Relaxed structures: HfTiO4

Biaxial strain was applied to HfTiO4 in the (010) plane. Positive strain is tensile. Indices refer to the conventional cell of the ordered crystal (Cm). The atoms and the rest of the lattice relaxed, so that the only stress is the imposed one.

HfTiO4 (Cm), relaxed in r2SCAN (VASP):
{"group": "Cm", "cell": {"a": 12.738, "b": 3.863, "c": 6.746, "beta": 107.16}, "sites": [["Hf", "2a", 0.194, 0, 0.2906], ["Hf", "2a", 0.4006, 0.5, 0.2953], ["O", "2a", 0.061, 0, 0.3835], ["O", "2a", 0.1281, 0, 0.9908], ["O", "2a", 0.1425, 0.5, 0.7042], ["O", "2a", 0.24, 0.5, 0.3556], ["O", "2a", 0.2638, 0, 0.6515], ["O", "2a", 0.3578, 0, 0.2831], ["O", "2a", 0.3652, 0.5, 0.9828], ["O", "2a", 0.4433, 0.5, 0.6329], ["Ti", "2a", 0.1007, 0, 0.7137], ["Ti", "2a", 0.303, 0.5, 0.7159]]}

HfTiO4 (Cm), +1% biaxial strain in the (010) plane, relaxed in r2SCAN (VASP):
{"group": "Cm", "cell": {"a": 12.864, "b": 3.833, "c": 6.814, "beta": 107.16}, "sites": [["Hf", "2a", 0.1928, 0, 0.2895], ["Hf", "2a", 0.4011, 0.5, 0.2958], ["O", "2a", 0.0606, 0, 0.3824], ["O", "2a", 0.1282, 0, 0.9907], ["O", "2a", 0.1435, 0.5, 0.705], ["O", "2a", 0.2408, 0.5, 0.3564], ["O", "2a", 0.264, 0, 0.6506], ["O", "2a", 0.3559, 0, 0.2814], ["O", "2a", 0.365, 0.5, 0.983], ["O", "2a", 0.4439, 0.5, 0.6323], ["Ti", "2a", 0.1001, 0, 0.7149], ["Ti", "2a", 0.3042, 0.5, 0.7179]]}

HfTiO4 (Cm), +1% biaxial strain in the (010) plane, relaxed in PBE (GPAW):
{"group": "Cm", "cell": {"a": 13.032, "b": 3.878, "c": 6.882, "beta": 107.3}, "sites": [["Hf", "2a", 0.1933, 0, 0.2909], ["Hf", "2a", 0.4014, 0.5, 0.2974], ["O", "2a", 0.0608, 0, 0.3818], ["O", "2a", 0.1276, 0, 0.9896], ["O", "2a", 0.1442, 0.5, 0.7063], ["O", "2a", 0.2415, 0.5, 0.3562], ["O", "2a", 0.2649, 0, 0.6499], ["O", "2a", 0.3557, 0, 0.279], ["O", "2a", 0.3642, 0.5, 0.9813], ["O", "2a", 0.4454, 0.5, 0.6328], ["Ti", "2a", 0.0989, 0, 0.7159], ["Ti", "2a", 0.3019, 0.5, 0.719]]}

HfTiO4 (Cm), +2% biaxial strain in the (010) plane, relaxed in r2SCAN (VASP):
{"group": "Cm", "cell": {"a": 12.992, "b": 3.804, "c": 6.882, "beta": 107.16}, "sites": [["Hf", "2a", 0.1916, 0, 0.2885], ["Hf", "2a", 0.4018, 0.5, 0.2963], ["O", "2a", 0.0602, 0, 0.3808], ["O", "2a", 0.1281, 0, 0.9909], ["O", "2a", 0.1442, 0.5, 0.7059], ["O", "2a", 0.2415, 0.5, 0.3571], ["O", "2a", 0.2645, 0, 0.6499], ["O", "2a", 0.3543, 0, 0.2797], ["O", "2a", 0.3648, 0.5, 0.983], ["O", "2a", 0.4447, 0.5, 0.6315], ["Ti", "2a", 0.0993, 0, 0.7165], ["Ti", "2a", 0.3051, 0.5, 0.7198]]}

HfTiO4 (Cm), +2% biaxial strain in the (010) plane, relaxed in PBE (GPAW):
{"group": "Cm", "cell": {"a": 13.161, "b": 3.849, "c": 6.951, "beta": 107.3}, "sites": [["Hf", "2a", 0.1924, 0, 0.2898], ["Hf", "2a", 0.4023, 0.5, 0.2981], ["O", "2a", 0.0606, 0, 0.3797], ["O", "2a", 0.1274, 0, 0.9898], ["O", "2a", 0.1449, 0.5, 0.7074], ["O", "2a", 0.2424, 0.5, 0.3569], ["O", "2a", 0.2656, 0, 0.649], ["O", "2a", 0.3543, 0, 0.2773], ["O", "2a", 0.3635, 0.5, 0.9812], ["O", "2a", 0.4466, 0.5, 0.6319], ["Ti", "2a", 0.0979, 0, 0.7178], ["Ti", "2a", 0.3021, 0.5, 0.7211]]}

HfTiO4 (Cm), +3% biaxial strain in the (010) plane, relaxed in r2SCAN (VASP):
{"group": "Cm", "cell": {"a": 13.119, "b": 3.774, "c": 6.949, "beta": 107.16}, "sites": [["Hf", "2a", 0.1906, 0, 0.2874], ["Hf", "2a", 0.4025, 0.5, 0.2968], ["O", "2a", 0.0599, 0, 0.3787], ["O", "2a", 0.1277, 0, 0.9911], ["O", "2a", 0.1447, 0.5, 0.7071], ["O", "2a", 0.2421, 0.5, 0.3574], ["O", "2a", 0.2653, 0, 0.6494], ["O", "2a", 0.3529, 0, 0.278], ["O", "2a", 0.3645, 0.5, 0.9829], ["O", "2a", 0.4456, 0.5, 0.6308], ["Ti", "2a", 0.0984, 0, 0.7186], ["Ti", "2a", 0.3058, 0.5, 0.7218]]}

HfTiO4 (Cm), +3% biaxial strain in the (010) plane, relaxed in PBE (GPAW):
{"group": "Cm", "cell": {"a": 13.29, "b": 3.822, "c": 7.019, "beta": 107.3}, "sites": [["Hf", "2a", 0.1916, 0, 0.2886], ["Hf", "2a", 0.4032, 0.5, 0.299], ["O", "2a", 0.0604, 0, 0.3766], ["O", "2a", 0.1271, 0, 0.9901], ["O", "2a", 0.1453, 0.5, 0.7086], ["O", "2a", 0.2432, 0.5, 0.3573], ["O", "2a", 0.2665, 0, 0.6485], ["O", "2a", 0.3532, 0, 0.276], ["O", "2a", 0.3627, 0.5, 0.981], ["O", "2a", 0.448, 0.5, 0.6308], ["Ti", "2a", 0.097, 0, 0.72], ["Ti", "2a", 0.3016, 0.5, 0.7234]]}

HfTiO4 (Cm), +3% biaxial strain in the (010) plane, other dimensions held, relaxed in r2SCAN (VASP):
{"group": "Cm", "cell": {"a": 13.119, "b": 3.864, "c": 6.949, "beta": 107.16}, "sites": [["Hf", "2a", 0.1933, 0, 0.2894], ["Hf", "2a", 0.4023, 0.5, 0.2989], ["O", "2a", 0.0602, 0, 0.375], ["O", "2a", 0.1314, 0, 0.9907], ["O", "2a", 0.1445, 0.5, 0.7055], ["O", "2a", 0.2416, 0.5, 0.3545], ["O", "2a", 0.2634, 0, 0.6488], ["O", "2a", 0.3564, 0, 0.2849], ["O", "2a", 0.3602, 0.5, 0.9823], ["O", "2a", 0.4471, 0.5, 0.6308], ["Ti", "2a", 0.0989, 0, 0.7178], ["Ti", "2a", 0.3006, 0.5, 0.7215]]}

HfTiO4 (Cm), +3% biaxial strain in the (010) plane, other dimensions held, relaxed in PBE (GPAW):
{"group": "Cm", "cell": {"a": 13.29, "b": 3.909, "c": 7.019, "beta": 107.3}, "sites": [["Hf", "2a", 0.1946, 0, 0.2906], ["Hf", "2a", 0.4034, 0.5, 0.3004], ["O", "2a", 0.0607, 0, 0.3711], ["O", "2a", 0.1314, 0, 0.9899], ["O", "2a", 0.1444, 0.5, 0.7073], ["O", "2a", 0.243, 0.5, 0.3558], ["O", "2a", 0.2635, 0, 0.6485], ["O", "2a", 0.3571, 0, 0.2837], ["O", "2a", 0.3578, 0.5, 0.9802], ["O", "2a", 0.4508, 0.5, 0.6301], ["Ti", "2a", 0.0981, 0, 0.7195], ["Ti", "2a", 0.2952, 0.5, 0.7229]]}
